Relaxed structures: SrCaTi2O6

In SrCaTi2O6, one Ca atom in 4 was replaced by Na, Sb or La. All runs used one cell of 40 atoms, in which the atoms and the lattice relaxed.

La substituting for Ca in SrCaTi2O6 (I-42m), 1 in 4, spin-polarized, relaxed in PBE:
{"group": "I-4m2", "cell": {"a": 7.778, "c": 15.789}, "sites": [["Ca", "2b", 0, 0, 0.5], ["Ca", "2c", 0, 0.5, 0.25], ["Ca", "2d", 0, 0.5, 0.75], ["La", "2a", 0, 0, 0], ["O", "8g", 0.2451, 0.2451, 0], ["O", "8h", 0.246, 0.254, 0.25], ["O", "8i", 0, 0.2044, 0.3811], ["O", "8i", 0, 0.2061, 0.8773], ["O", "8i", 0, 0.2929, 0.1275], ["O", "8i", 0, 0.2935, 0.6299], ["Sr", "4e", 0, 0, 0.2507], ["Sr", "4f", 0, 0.5, 0.5006], ["Ti", "16j", 0.2477, 0.2491, 0.3741]]}
